Relaxed structures: Sr2SiO4

In Sr2SiO4, one Sr atom in 16 (17-fold site) was replaced by Mg or Re. All runs used one cell of 56 atoms, in which the atoms and the lattice relaxed.

Mg substituting for Sr (17-fold site) in Sr2SiO4 (P21/c), 1 in 16, relaxed in HSE06:
56
Lattice="-5.6633 7.1322 0.006 -5.6492 -7.1209 0.0104 0.5176 -0.0035 9.6934" pbc="T T T"
O -7.628 -1.249 0.469
O -4.347 -3.542 0.63
O -1.706 -1.325 0.719
Sr -4.228 -1.129 0.679
O -4.3 3.6 0.66
Si -4.146 -5.132 0.789
Sr -10.047 -1.113 0.821
Si -4.137 2.001 0.811
O -5.51 -5.834 1.374
O -5.525 1.317 1.352
O -8.542 1.683 1.768
O -2.889 1.664 1.804
Sr -6.848 -3.525 1.933
Sr -6.842 3.556 1.978
O -5.311 -1.757 2.842
Sr -7.039 0.061 2.915
Sr -1.401 -0.009 2.977
O -5.194 5.161 3.095
O -2.826 -2.379 3.691
O -8.172 -2.232 3.822
Si -4.222 -1.57 4.035
O -6.52 -4.954 4.151
Sr -4.029 -4.715 4.153
Si -9.657 -1.579 4.163
O -9.509 0.026 4.225
O -3.886 -0.001 4.241
O -6.413 2.292 4.182
Sr -3.861 2.425 4.175
O -4.851 -2.242 5.418
O -1.27 -0.069 5.528
O -6.945 0.015 5.48
Mg -6.857 -1.918 5.616
Si -1.073 1.544 5.646
Si -6.709 1.605 5.642
O -4.394 4.868 5.594
Sr -6.819 4.695 5.653
O -8.076 2.322 6.201
O -2.445 2.165 6.263
O -5.42 -5.285 6.591
O -5.45 1.884 6.635
Sr -9.412 -0.007 6.797
Sr -3.744 -0.012 6.773
O -7.672 -1.82 7.526
Sr -4.024 -3.579 7.762
Sr -3.863 3.535 7.755
O -2.239 -1.703 7.971
O -5.222 -1.267 8.382
O -5.262 5.846 8.364
Si -6.627 -2.009 8.781
Sr -0.848 1.144 8.933
Si -6.616 5.112 8.933
Sr -6.501 1.153 8.981
O -9.048 1.28 9.021
O -3.347 1.275 9.048
O -6.405 -3.586 9.052
O -6.386 3.529 9.073

Mg substituting for Sr (17-fold site) in Sr2SiO4 (P21/c), 1 in 16, relaxed in PBEsol:
56
Lattice="-5.6266 7.0872 -0.0026 -5.6148 -7.0778 0.0053 0.526 -0.0059 9.637" pbc="T T T"
O -7.565 -1.237 0.5
O -4.325 -3.497 0.627
O -1.695 -1.303 0.726
Sr -4.204 -1.102 0.675
O -4.283 3.599 0.657
Si -4.124 -5.097 0.78
Sr -9.983 -1.09 0.804
Si -4.114 1.99 0.801
O -5.507 1.293 1.339
O -5.495 -5.808 1.364
O -2.86 1.645 1.796
O -8.479 1.666 1.757
Sr -6.8 -3.511 1.909
Sr -6.796 3.532 1.951
O -5.284 -1.763 2.825
Sr -6.997 0.047 2.892
Sr -1.389 -0.015 2.961
O -5.187 5.127 3.064
O -2.77 -2.364 3.647
O -8.111 -2.243 3.767
Si -4.177 -1.561 4.009
O -6.467 -4.901 4.103
Sr -3.987 -4.668 4.121
Si -9.596 -1.572 4.119
O -6.368 2.279 4.133
Sr -3.833 2.425 4.14
O -9.444 0.043 4.177
O -3.846 0.019 4.209
O -4.782 -2.254 5.406
O -6.892 -0.018 5.441
O -1.257 -0.074 5.501
Mg -6.816 -1.968 5.569
Si -1.056 1.549 5.61
Si -6.659 1.582 5.599
Sr -6.771 4.651 5.607
O -4.355 4.825 5.565
O -2.434 2.186 6.223
O -8.033 2.308 6.158
O -5.362 -5.24 6.556
O -5.395 1.874 6.596
Sr -9.336 -0.006 6.736
Sr -3.708 -0.009 6.725
O -7.644 -1.801 7.492
Sr -3.985 -3.551 7.715
Sr -3.845 3.518 7.716
O -2.23 -1.683 7.911
O -5.169 -1.254 8.323
O -5.202 5.815 8.299
Si -6.578 -2.003 8.737
Sr -6.45 1.122 8.916
Sr -0.828 1.115 8.876
O -8.98 1.258 8.942
Si -6.565 5.077 8.87
O -6.355 -3.592 8.993
O -3.317 1.257 8.972
O -6.336 3.483 9.004

Re substituting for Sr (17-fold site) in Sr2SiO4 (P21/c), 1 in 16, spin-polarized, relaxed in HSE06:
56
Lattice="-5.711 7.1087 -0.008 -5.6527 -7.0619 0.0011 0.5394 -0.0086 9.8519" pbc="T T T"
O -4.446 3.591 0.65
Si -4.225 -5.11 0.736
O -4.512 -3.524 0.686
O -1.807 -1.399 0.733
Sr -10.016 -1.083 0.729
Sr -4.348 -1.109 0.69
Si -4.192 2.002 0.728
O -7.391 -1.462 0.908
O -5.566 1.254 1.235
O -5.562 -5.894 1.271
O -8.62 1.638 1.631
O -2.964 1.654 1.755
Sr -6.746 -3.604 2.028
Sr -6.832 3.508 1.954
O -5.159 -1.73 2.934
Sr -1.463 -0.087 2.859
Sr -7.044 0.005 2.862
O -5.269 5.258 3.103
O -8.375 -2.354 3.909
O -2.735 -2.403 3.889
O -6.33 -5.254 4.083
O -6.433 2.181 4.108
Si -9.782 -1.511 4.227
Si -4.122 -1.549 4.156
Sr -3.903 2.378 4.173
Sr -3.872 -4.726 4.259
O -9.365 0.037 4.292
O -3.699 -0.003 4.349
Re -6.91 -2.204 5.375
O -6.655 -0.12 5.413
O -4.744 -2.161 5.603
Si -6.582 1.514 5.599
Si -6.59 -5.336 5.69
O -4.623 4.971 5.667
Sr -6.958 4.812 5.919
O -7.621 -4.057 5.968
O -1.575 0.338 6.219
O -7.918 2.14 6.29
O -5.189 -5.159 6.494
O -5.264 1.91 6.486
Sr -3.906 -0.072 6.945
Sr -9.327 -0.001 6.899
Sr -3.792 3.644 7.843
Sr -4.176 -3.507 7.923
O -2.363 -1.764 8.176
O -5.443 5.831 8.448
O -8.089 -1.373 8.515
O -5.397 -1.187 8.603
Sr -0.856 1.061 8.939
O -6.553 -3.555 9.068
Sr -6.656 1.16 9.065
O -9.172 1.412 9.061
O -3.335 1.357 9.086
Si -6.738 5.053 9.081
Si -6.728 -1.951 9.188
O -6.448 3.478 9.168

Re substituting for Sr (17-fold site) in Sr2SiO4 (P21/c), 1 in 16, spin-polarized, relaxed in PBEsol:
56
Lattice="-5.6637 7.0582 -0.0179 -5.6213 -7.0242 -0.0111 0.5549 -0.0064 9.7912" pbc="T T T"
O -4.407 3.588 0.649
Si -4.202 -5.076 0.726
O -4.48 -3.48 0.665
O -1.777 -1.383 0.739
Sr -9.949 -1.063 0.707
Sr -4.307 -1.085 0.663
Si -4.162 1.989 0.717
O -7.341 -1.444 0.897
O -5.547 1.24 1.225
O -5.552 -5.861 1.257
O -8.549 1.621 1.626
O -2.932 1.623 1.746
Sr -6.783 3.482 1.926
Sr -6.705 -3.588 2.001
Sr -6.996 -0.007 2.844
O -5.134 -1.727 2.884
Sr -1.458 -0.095 2.856
O -5.23 5.207 3.072
O -2.697 -2.384 3.847
O -8.277 -2.355 3.855
O -6.276 -5.215 4.015
Si -4.101 -1.537 4.117
O -6.392 2.169 4.065
Sr -3.879 2.384 4.133
Sr -3.844 -4.681 4.218
Si -9.702 -1.515 4.183
O -9.28 0.04 4.246
O -3.693 0.021 4.316
Re -6.853 -2.209 5.343
O -6.6 -0.144 5.398
Si -6.541 -5.322 5.627
O -4.713 -2.163 5.579
Si -6.536 1.505 5.567
O -4.568 4.904 5.637
O -7.594 -4.046 5.916
Sr -6.893 4.75 5.863
O -1.544 0.286 6.142
O -7.882 2.144 6.253
O -5.145 -5.14 6.453
O -5.215 1.912 6.459
Sr -9.241 -0.019 6.831
Sr -3.861 -0.067 6.889
Sr -3.75 3.627 7.789
Sr -4.124 -3.492 7.861
O -2.336 -1.739 8.119
O -8.024 -1.361 8.441
O -5.349 5.8 8.372
O -5.318 -1.188 8.526
Sr -0.824 1.044 8.88
O -6.491 -3.566 9.003
Sr -6.581 1.125 8.998
O -3.299 1.339 9.003
O -9.081 1.381 8.976
Si -6.652 5.017 9.007
Si -6.661 -1.952 9.111
O -6.361 3.433 9.084

Re substituting for Sr (17-fold site) in Sr2SiO4 (P21/c), 1 in 16, spin-polarized, relaxed in r2SCAN:
56
Lattice="-5.687 7.0971 -0.0076 -5.6416 -7.0606 0.0006 0.5378 -0.0076 9.8337" pbc="T T T"
Si -4.217 -5.108 0.739
O -4.481 -3.517 0.693
O -1.77 -1.389 0.731
Sr -9.988 -1.076 0.737
Sr -4.327 -1.098 0.689
Si -4.178 1.997 0.728
O -4.418 3.59 0.662
O -7.351 -1.455 0.905
O -5.554 1.254 1.248
O -5.555 -5.885 1.287
O -8.586 1.611 1.626
O -2.945 1.624 1.739
Sr -6.822 3.499 1.947
Sr -6.74 -3.608 2.026
O -5.157 -1.749 2.934
Sr -1.458 -0.097 2.874
Sr -7.025 -0.006 2.87
O -5.251 5.22 3.103
O -8.33 -2.352 3.889
O -2.714 -2.387 3.858
O -6.324 -5.233 4.062
Si -4.11 -1.548 4.143
O -6.449 2.182 4.111
Sr -3.903 2.393 4.15
Sr -3.864 -4.708 4.235
Si -9.749 -1.524 4.215
O -9.348 0.03 4.272
O -3.718 0.008 4.329
Re -6.885 -2.222 5.387
O -6.637 -0.123 5.438
O -4.708 -2.173 5.601
Si -6.575 1.518 5.606
Si -6.579 -5.347 5.668
O -4.582 4.944 5.657
Sr -6.923 4.778 5.908
O -7.626 -4.08 5.963
O -1.556 0.302 6.165
O -7.913 2.143 6.304
O -5.186 -5.158 6.481
O -5.255 1.93 6.481
Sr -3.894 -0.066 6.926
Sr -9.301 -0.012 6.884
Sr -3.773 3.645 7.83
Sr -4.148 -3.506 7.901
O -2.357 -1.737 8.17
O -5.403 5.814 8.415
O -8.06 -1.362 8.503
O -5.369 -1.202 8.572
Sr -0.846 1.054 8.924
Sr -6.632 1.138 9.043
O -9.164 1.393 9.044
O -6.543 -3.564 9.053
O -3.344 1.351 9.06
O -6.427 3.467 9.137
Si -6.701 5.047 9.059
Si -6.704 -1.956 9.167

Re substituting for Sr (17-fold site) in Sr2SiO4 (P21/c), 1 in 16, spin-polarized, relaxed in r2SCAN+D3(BJ)-ATM:
56
Lattice="-5.6617 7.0741 -0.0084 -5.6221 -7.0422 0.0003 0.5367 -0.0078 9.7969" pbc="T T T"
Si -4.202 -5.095 0.74
O -4.454 -3.504 0.694
O -1.754 -1.382 0.731
Sr -9.948 -1.071 0.737
Sr -4.309 -1.091 0.691
Si -4.161 1.988 0.724
O -4.393 3.581 0.667
O -7.32 -1.448 0.901
O -5.533 1.248 1.247
O -5.539 -5.869 1.289
O -8.547 1.599 1.623
O -2.928 1.606 1.726
Sr -6.8 3.487 1.938
Sr -6.722 -3.604 2.012
O -5.149 -1.76 2.929
Sr -1.45 -0.102 2.873
Sr -6.999 -0.01 2.864
O -5.229 5.192 3.089
O -2.699 -2.377 3.835
O -8.288 -2.347 3.868
O -6.308 -5.209 4.039
Si -4.096 -1.546 4.128
O -6.434 2.178 4.097
Sr -3.89 2.391 4.125
Sr -3.853 -4.689 4.209
Si -9.708 -1.526 4.195
O -9.315 0.029 4.249
O -3.717 0.013 4.302
Re -6.857 -2.223 5.378
O -6.607 -0.124 5.433
Si -6.558 -5.336 5.643
O -4.676 -2.171 5.589
Si -6.553 1.515 5.592
O -4.555 4.923 5.638
Sr -6.891 4.752 5.885
O -7.609 -4.079 5.951
O -1.544 0.285 6.125
O -7.887 2.143 6.29
O -5.168 -5.144 6.456
O -5.233 1.936 6.461
Sr -3.878 -0.062 6.896
Sr -9.266 -0.015 6.855
Sr -3.758 3.635 7.8
Sr -4.122 -3.498 7.869
O -2.348 -1.722 8.141
O -5.372 5.794 8.376
O -8.027 -1.359 8.466
O -5.341 -1.203 8.535
Sr -0.841 1.047 8.889
O -6.519 -3.563 9.021
Sr -6.601 1.127 8.999
O -3.337 1.346 9.018
O -9.129 1.381 9.009
Si -6.67 5.032 9.023
Si -6.674 -1.954 9.129
O -6.4 3.452 9.097
